Relaxed structures: InAl2P2As

One point defect at a time was put into InAl2P2As: Al vacancy (next to 2 As and 2 P); As-on-P antisite (next to 3 Al and 1 In); P vacancy (next to 2 Al and 2 In). The perfect cell has 36 atoms. Its lattice was held, and the atoms relaxed.

InAl2P2As (Cm), relaxed in r2SCAN+rVV10:
{"group": "Cm", "cell": {"a": 13.254, "b": 4.007, "c": 5.671, "beta": 115.15}, "sites": [["Al", "2a", 0.0015, 0, 0.0072], ["Al", "2a", 0.3351, 0, 0.325], ["As", "2a", 0.3421, 0.5, 0.5794], ["In", "2a", 0.1629, 0.5, 0.667], ["P", "2a", 0.1662, 0, 0.9436], ["P", "2a", 0.4922, 0, 0.2279]]}

A neutral Al vacancy (next to 2 As and 2 P) in InAl2P2As (Cm), 36-atom cell, spin-polarized, relaxed in r2SCAN:
35
Lattice="-6.66 -6.0253 0.0138 6.66 -6.0253 -0.0138 -4.8649 0 10.2779" pbc="T T T"
As 4.318 -6.025 0.541
As -2.377 -8.003 0.568
As -2.377 -4.047 0.568
Al -3.043 -10.027 1.797
Al -3.043 -2.023 1.797
P -5.252 -6.025 1.95
P 1.265 -8.032 1.992
P 1.265 -4.018 1.992
In -6.062 -7.984 3.341
In -6.062 -4.066 3.341
In 0.558 -6.025 3.363
P -1.928 -10.052 3.888
P -1.914 -6.025 3.943
P -1.928 -1.999 3.888
Al -2.418 -8.048 5.111
Al -9.064 -6.025 5.13
Al -2.418 -4.003 5.111
As -4.808 -8.035 5.663
As 1.859 -6.025 5.668
As -4.808 -4.016 5.663
Al -5.482 -10.034 6.911
Al -5.474 -6.025 6.911
Al -5.482 -2.016 6.911
P -1.177 -8.038 7.137
P -1.177 -4.012 7.137
P -7.841 -6.025 7.153
In -1.879 -10.05 8.547
In -1.855 -6.025 8.525
In -1.879 -2.001 8.547
P -4.407 -10.032 9.028
P -4.373 -6.025 9.016
P -4.407 -2.018 9.028
Al -4.844 -8.01 10.264
Al -11.459 -6.025 10.289
Al -4.844 -4.041 10.264

A neutral Al vacancy (next to 2 As and 2 P) in InAl2P2As (Cm), 36-atom cell, spin-polarized, relaxed in PBEsol (doubtful):
35
Lattice="-6.6431 -6.0161 0.0114 6.6431 -6.0161 -0.0114 -4.849 0 10.2455" pbc="T T T"
Al -0.027 -7.992 0.006
Al -6.567 -6.016 0.028
Al -0.027 -4.04 0.006
As 4.297 -6.016 0.528
As -2.434 -7.875 0.657
As -2.434 -4.157 0.657
Al -3.035 -9.991 1.788
Al -3.035 -2.042 1.788
P -5.105 -6.016 1.883
P 1.253 -8.011 1.998
P 1.253 -4.022 1.998
In -6.028 -7.932 3.288
In -6.028 -4.1 3.288
In 0.528 -6.016 3.394
P -1.959 -6.016 3.779
P -1.899 -10.042 3.871
P -1.899 -1.99 3.871
Al -2.382 -8.001 5.051
Al -9.02 -6.016 5.121
Al -2.382 -4.031 5.051
As -4.783 -8.017 5.616
As -4.783 -4.016 5.616
As 1.871 -6.016 5.665
Al -5.462 -10.008 6.889
Al -5.454 -6.016 6.883
Al -5.462 -2.024 6.889
P -1.177 -8.026 7.117
P -1.177 -4.006 7.117
P -7.815 -6.016 7.158
In -1.861 -6.016 8.495
In -1.864 -10.03 8.563
In -1.864 -2.002 8.563
P -4.395 -10.011 9.009
P -4.37 -6.016 8.997
P -4.395 -2.021 9.009

A neutral Al vacancy (next to 2 As and 2 P) in InAl2P2As (Cm), 36-atom cell, spin-polarized, relaxed in r2SCAN+rVV10:
35
Lattice="-6.6434 -6.0102 0.0135 6.6434 -6.0102 -0.0135 -4.8524 0 10.2511" pbc="T T T"
As 4.31 -6.01 0.538
As -2.384 -7.945 0.592
As -2.384 -4.075 0.592
Al -3.032 -9.994 1.788
Al -3.032 -2.026 1.788
P -5.222 -6.01 1.94
P 1.263 -8.009 1.987
P 1.263 -4.011 1.987
In -6.042 -7.965 3.332
In -6.042 -4.056 3.332
In 0.549 -6.01 3.36
P -1.917 -10.028 3.874
P -1.926 -6.01 3.891
P -1.917 -1.992 3.874
Al -2.408 -8.021 5.086
Al -9.039 -6.01 5.117
Al -2.408 -3.999 5.086
As -4.792 -8.014 5.647
As -4.792 -4.006 5.647
As 1.856 -6.01 5.653
Al -5.468 -10.009 6.893
Al -5.461 -6.01 6.892
Al -5.468 -2.012 6.893
P -1.175 -8.019 7.115
P -7.823 -6.01 7.139
P -1.175 -4.001 7.115
In -1.871 -10.023 8.537
In -1.849 -6.01 8.503
In -1.871 -1.998 8.537
P -4.398 -10.003 9.007
P -4.361 -6.01 8.993
P -4.398 -2.017 9.007
Al -4.844 -7.986 10.242
Al -4.844 -4.035 10.242
Al -11.425 -6.01 10.26

A neutral As-on-P antisite (next to 3 Al and 1 In) in InAl2P2As (Cm), 36-atom cell, relaxed in r2SCAN:
36
Lattice="-6.66 -6.0253 0.0138 6.66 -6.0253 -0.0138 -4.8649 0 10.2779" pbc="T T T"
As -2.353 -8.03 0.533
As 4.307 -6.029 0.519
As -2.365 -4.017 0.541
Al 3.598 -4.017 1.713
Al -3.03 -6.029 1.775
Al -3.03 -2.005 1.775
P 1.28 -8.026 1.984
P -5.38 -6.033 1.998
P 1.253 -4.017 1.984
In 0.619 -10.042 3.371
In 0.572 -6.027 3.379
In 0.572 -2.007 3.379
As -1.946 -10.042 3.89
P -1.941 -6.011 3.885
P -1.941 -2.022 3.885
Al -2.414 -7.983 5.147
Al -2.396 -4.017 5.123
Al -2.414 -0.051 5.147
As -4.802 -8.026 5.689
As 1.858 -6.033 5.676
As -4.78 -4.017 5.692
Al -5.467 -10.042 6.921
Al -5.476 -6.022 6.923
Al -5.476 -2.012 6.923
P -1.168 -8.03 7.146
P -1.16 -4.017 7.134
P -7.828 -6.029 7.16
In -1.873 -10.042 8.519
In -1.866 -6.022 8.521
In -1.866 -2.011 8.521
P -4.378 -10.042 9.027
P -4.377 -6.023 9.026
P -4.377 -2.01 9.026
Al -4.831 -8.033 10.254
Al -11.491 -6.026 10.267
Al -4.847 -4.017 10.252

A neutral As-on-P antisite (next to 3 Al and 1 In) in InAl2P2As (Cm), 36-atom cell, relaxed in PBEsol:
36
Lattice="-6.6431 -6.0161 0.0114 6.6431 -6.0161 -0.0114 -4.849 0 10.2455" pbc="T T T"
As -2.348 -8.017 0.526
As 4.295 -6.02 0.515
As -2.362 -4.011 0.533
Al 3.587 -4.011 1.708
Al -3.023 -6.02 1.77
Al -3.023 -2.001 1.77
P 1.274 -8.013 1.984
P -5.369 -6.025 1.996
P 1.245 -4.011 1.984
In 0.619 -10.027 3.359
In 0.57 -6.018 3.367
In 0.57 -2.003 3.367
As -1.937 -10.027 3.879
P -1.929 -6.001 3.873
P -1.929 -2.021 3.873
Al -2.403 -7.968 5.131
Al -2.384 -4.011 5.106
Al -2.403 -0.054 5.131
As -4.791 -8.014 5.667
As 1.852 -6.024 5.655
As -4.767 -4.011 5.67
Al -5.452 -10.027 6.9
Al -5.461 -6.013 6.902
Al -5.461 -2.009 6.902
P -1.166 -8.018 7.131
P -7.809 -6.019 7.142
P -1.158 -4.011 7.119
In -1.868 -10.027 8.491
In -1.859 -6.013 8.493
In -1.859 -2.008 8.493
P -4.36 -10.027 9
P -4.358 -6.014 8.998
P -4.358 -2.007 8.998
Al -4.811 -8.021 10.22
Al -11.454 -6.017 10.231
Al -4.829 -4.011 10.218

A neutral As-on-P antisite (next to 3 Al and 1 In) in InAl2P2As (Cm), 36-atom cell, relaxed in r2SCAN+rVV10:
36
Lattice="-6.6434 -6.0102 0.0135 6.6434 -6.0102 -0.0135 -4.8524 0 10.2511" pbc="T T T"
As -2.347 -8.01 0.531
As 4.297 -6.014 0.518
As -2.36 -4.007 0.538
Al 3.589 -4.007 1.708
Al -3.023 -6.014 1.77
Al -3.023 -2 1.77
P 1.276 -8.005 1.98
P -5.367 -6.018 1.994
P 1.249 -4.007 1.98
In 0.617 -10.017 3.364
In 0.57 -6.012 3.372
In 0.57 -2.002 3.372
As -1.941 -10.017 3.88
P -1.935 -5.996 3.875
P -1.935 -2.017 3.875
Al -2.407 -7.963 5.134
Al -2.389 -4.007 5.109
Al -2.407 -0.051 5.134
As -4.79 -8.006 5.674
As 1.853 -6.018 5.66
As -4.768 -4.007 5.677
Al -5.453 -10.017 6.902
Al -5.462 -6.007 6.904
Al -5.462 -2.007 6.904
P -1.165 -8.01 7.128
P -7.808 -6.014 7.142
P -1.157 -4.007 7.117
In -1.869 -10.017 8.498
In -1.861 -6.007 8.5
In -1.862 -2.006 8.5
P -4.367 -10.017 9.004
P -4.366 -6.008 9.003
P -4.366 -2.005 9.003
Al -4.818 -8.013 10.226
Al -11.461 -6.011 10.24
Al -4.834 -4.007 10.225

A neutral P vacancy (next to 2 Al and 2 In) in InAl2P2As (Cm), 36-atom cell, relaxed in r2SCAN:
35
Lattice="-6.66 -6.0253 0.0138 6.66 -6.0253 -0.0138 -4.8649 0 10.2779" pbc="T T T"
Al 0.037 -8.027 0.012
Al 6.63 -6.025 0.007
Al 0.037 -4.024 0.012
As -2.399 -8.057 0.554
As 4.257 -6.025 0.569
As -2.399 -3.994 0.554
Al -2.793 -6.025 1.796
Al 3.578 -4.024 1.828
Al -3.082 -2.001 1.842
P 1.228 -8.11 2.041
P 1.228 -3.94 2.041
In -6.01 -7.659 3.183
In -6.01 -4.392 3.183
In 0.59 -6.025 3.39
P -1.885 -10.069 3.878
P -1.885 -1.981 3.878
P -1.943 -6.025 3.953
Al -2.404 -8.084 5.128
Al -9.07 -6.025 5.119
Al -2.404 -3.966 5.128
As -4.812 -8.026 5.618
As -4.812 -4.025 5.618
As 1.863 -6.025 5.694
Al -5.483 -10.02 6.904
Al -5.439 -6.025 6.9
Al -5.483 -2.031 6.904
P -7.815 -6.025 7.137
P -1.176 -8.04 7.152
P -1.176 -4.01 7.152
In -1.891 -10.063 8.509
In -1.881 -6.025 8.526
In -1.891 -1.988 8.509
P -4.394 -6.025 9.043
P -4.4 -10.049 9.059
P -4.4 -2.001 9.059

A neutral P vacancy (next to 2 Al and 2 In) in InAl2P2As (Cm), 36-atom cell, relaxed in PBEsol:
35
Lattice="-6.6431 -6.0161 0.0114 6.6431 -6.0161 -0.0114 -4.849 0 10.2455" pbc="T T T"
Al 0.017 -7.999 0.018
Al -6.644 -6.016 0.029
Al 0.017 -4.033 0.018
As -2.418 -8.013 0.574
As 4.267 -6.016 0.563
As -2.418 -4.019 0.574
Al -3.059 -10.033 1.828
Al -3.037 -6.016 1.848
Al -3.059 -1.999 1.828
P 1.231 -8.076 2.034
P 1.231 -3.956 2.034
In -5.946 -7.674 3.153
In -5.946 -4.358 3.153
In 0.552 -6.016 3.377
P -1.835 -10.058 3.853
P -1.957 -6.016 3.932
P -1.835 -1.974 3.853
Al -2.377 -8.071 5.106
Al -9.024 -6.016 5.09
Al -2.377 -3.961 5.106
As -4.79 -8.02 5.587
As -4.79 -4.012 5.587
As 1.866 -6.016 5.659
Al -5.462 -10.011 6.883
Al -5.421 -6.016 6.869
Al -5.462 -2.021 6.883
P -1.168 -8.029 7.138
P -7.796 -6.016 7.122
P -1.168 -4.003 7.138
In -1.877 -10.042 8.496
In -1.866 -6.016 8.5
In -1.877 -1.99 8.496
P -4.382 -10.023 9.035
P -4.372 -6.016 9.007
P -4.382 -2.009 9.035

A neutral P vacancy (next to 2 Al and 2 In) in InAl2P2As (Cm), 36-atom cell, relaxed in r2SCAN+rVV10:
35
Lattice="-6.6434 -6.0102 0.0135 6.6434 -6.0102 -0.0135 -4.8524 0 10.2511" pbc="T T T"
Al 0.026 -7.999 0.016
Al 6.627 -6.01 0.001
Al 0.026 -4.021 0.016
As -2.405 -8.023 0.563
As 4.258 -6.01 0.566
As -2.405 -3.998 0.563
Al -3.067 -10.025 1.832
Al -2.907 -6.01 1.815
Al -3.067 -1.996 1.832
P 1.229 -8.08 2.035
P 1.229 -3.94 2.035
In -5.97 -7.652 3.171
In -5.97 -4.369 3.171
In 0.571 -6.01 3.382
P -1.861 -10.045 3.861
P -1.95 -6.01 3.937
P -1.861 -1.975 3.861
Al -2.389 -8.063 5.112
Al -9.038 -6.01 5.101
Al -2.389 -3.957 5.112
As -4.793 -8.009 5.602
As -4.793 -4.011 5.602
As 1.864 -6.01 5.671
Al -5.466 -9.998 6.885
Al -5.424 -6.01 6.878
Al -5.466 -2.022 6.885
P -1.17 -8.019 7.135
P -7.796 -6.01 7.121
P -1.17 -4.001 7.135
In -1.884 -10.034 8.493
In -1.873 -6.01 8.507
In -1.884 -1.986 8.493
P -4.389 -10.018 9.036
P -4.382 -6.01 9.017
P -4.389 -2.003 9.036
